Relaxed structures: ScWCr4

One point defect at a time was put into ScWCr4: Cr-on-Sc antisite; Cr vacancy; Sc-on-Cr antisite. The perfect cell has 24 atoms. Its lattice was held, and the atoms relaxed.

ScWCr4 (F-43m), relaxed in r2SCAN+rVV10:
{"group": "F-43m", "cell": {"a": 6.866}, "sites": [["Cr", "16e", 0.1247, 0.1247, 0.6247], ["Sc", "4a", 0, 0, 0], ["W", "4c", 0.25, 0.25, 0.25]]}

A neutral Cr-on-Sc antisite in ScWCr4 (F-43m), 24-atom cell, spin-polarized, relaxed in r2SCAN:
{"group": "P-43m", "cell": {"a": 6.883}, "sites": [["Cr", "1a", 0, 0, 0], ["Cr", "4e", 0.3739, 0.3739, 0.6261], ["Cr", "12i", 0.1231, 0.1231, 0.6275], ["Sc", "3c", 0, 0.5, 0.5], ["W", "4e", 0.247, 0.247, 0.247]]}

A neutral Cr-on-Sc antisite in ScWCr4 (F-43m), 24-atom cell, spin-polarized, relaxed in PBEsol:
{"group": "P-43m", "cell": {"a": 6.842}, "sites": [["Cr", "1a", 0, 0, 0], ["Cr", "4e", 0.374, 0.374, 0.626], ["Cr", "12i", 0.1229, 0.1229, 0.6278], ["Sc", "3c", 0, 0.5, 0.5], ["W", "4e", 0.2469, 0.2469, 0.2469]]}

A neutral Cr-on-Sc antisite in ScWCr4 (F-43m), 24-atom cell, spin-polarized, relaxed in r2SCAN+rVV10:
{"group": "P-43m", "cell": {"a": 6.866}, "sites": [["Cr", "1a", 0, 0, 0], ["Cr", "4e", 0.3739, 0.3739, 0.6261], ["Cr", "12i", 0.1231, 0.1231, 0.6275], ["Sc", "3c", 0, 0.5, 0.5], ["W", "4e", 0.2471, 0.2471, 0.2471]]}

A neutral Cr vacancy in ScWCr4 (F-43m), 24-atom cell, relaxed in r2SCAN:
{"group": "R3m", "cell": {"a": 9.734, "c": 11.922}, "sites": [["Cr", "9b", 0.0011, 0.5005, 0.3743], ["Cr", "9b", 0.0793, 0.1586, 0.5376], ["Cr", "9b", 0.1615, 0.0808, 0.2127], ["Cr", "18c", 0.0819, 0.4149, 0.5411], ["Sc", "3a", 0, 0, 0.9991], ["Sc", "9b", 0.0009, 0.5004, 0.0011], ["W", "3a", 0, 0, 0.7466], ["W", "9b", 0.0112, 0.5056, 0.7517]]}

A neutral Cr vacancy in ScWCr4 (F-43m), 24-atom cell, relaxed in PBEsol:
{"group": "R3m", "cell": {"a": 9.675, "c": 11.85}, "sites": [["Cr", "9b", 0.0009, 0.5004, 0.3746], ["Cr", "9b", 0.0794, 0.1589, 0.5369], ["Cr", "9b", 0.1623, 0.0811, 0.2131], ["Cr", "18c", 0.0818, 0.4147, 0.5412], ["Sc", "3a", 0, 0, 0.9994], ["Sc", "9b", 0.0005, 0.5002, 0.001], ["W", "3a", 0, 0, 0.747], ["W", "9b", 0.0105, 0.5052, 0.7516]]}

A neutral Cr vacancy in ScWCr4 (F-43m), 24-atom cell, relaxed in r2SCAN+rVV10:
{"group": "R3m", "cell": {"a": 9.71, "c": 11.893}, "sites": [["Cr", "9b", 0.001, 0.5005, 0.3744], ["Cr", "9b", 0.0793, 0.1586, 0.5372], ["Cr", "9b", 0.1615, 0.0808, 0.2132], ["Cr", "18c", 0.082, 0.4149, 0.5411], ["Sc", "3a", 0, 0, 0.9994], ["Sc", "9b", 0.0006, 0.5003, 0.001], ["W", "3a", 0, 0, 0.7466], ["W", "9b", 0.0109, 0.5055, 0.7516]]}

A neutral Sc-on-Cr antisite in ScWCr4 (F-43m), 24-atom cell, relaxed in r2SCAN:
{"group": "R3m", "cell": {"a": 9.734, "c": 11.922}, "sites": [["Cr", "9b", 0.0008, 0.5004, 0.375], ["Cr", "9b", 0.0847, 0.1694, 0.5491], ["Cr", "9b", 0.1721, 0.086, 0.1995], ["Cr", "18c", 0.0839, 0.4169, 0.5419], ["Sc", "3a", 0, 0, 0.374], ["Sc", "3a", 0, 0, 0.9966], ["Sc", "9b", 0.1677, 0.3353, 0.3341], ["W", "3a", 0, 0, 0.7523], ["W", "9b", 0.0073, 0.5036, 0.751]]}

A neutral Sc-on-Cr antisite in ScWCr4 (F-43m), 24-atom cell, relaxed in PBEsol:
{"group": "R3m", "cell": {"a": 9.675, "c": 11.85}, "sites": [["Cr", "9b", 0.0009, 0.5004, 0.3751], ["Cr", "9b", 0.0845, 0.1689, 0.5486], ["Cr", "9b", 0.1714, 0.0857, 0.2], ["Cr", "18c", 0.0838, 0.417, 0.5418], ["Sc", "3a", 0, 0, 0.3741], ["Sc", "3a", 0, 0, 0.9967], ["Sc", "9b", 0.1677, 0.3354, 0.334], ["W", "3a", 0, 0, 0.7522], ["W", "9b", 0.0068, 0.5034, 0.751]]}

A neutral Sc-on-Cr antisite in ScWCr4 (F-43m), 24-atom cell, relaxed in r2SCAN+rVV10:
{"group": "R3m", "cell": {"a": 9.71, "c": 11.893}, "sites": [["Cr", "9b", 0.0009, 0.5004, 0.375], ["Cr", "9b", 0.0846, 0.1693, 0.549], ["Cr", "9b", 0.1719, 0.0859, 0.1997], ["Cr", "18c", 0.0839, 0.4169, 0.5419], ["Sc", "3a", 0, 0, 0.374], ["Sc", "3a", 0, 0, 0.9966], ["Sc", "9b", 0.1676, 0.3353, 0.334], ["W", "3a", 0, 0, 0.7523], ["W", "9b", 0.0071, 0.5036, 0.751]]}
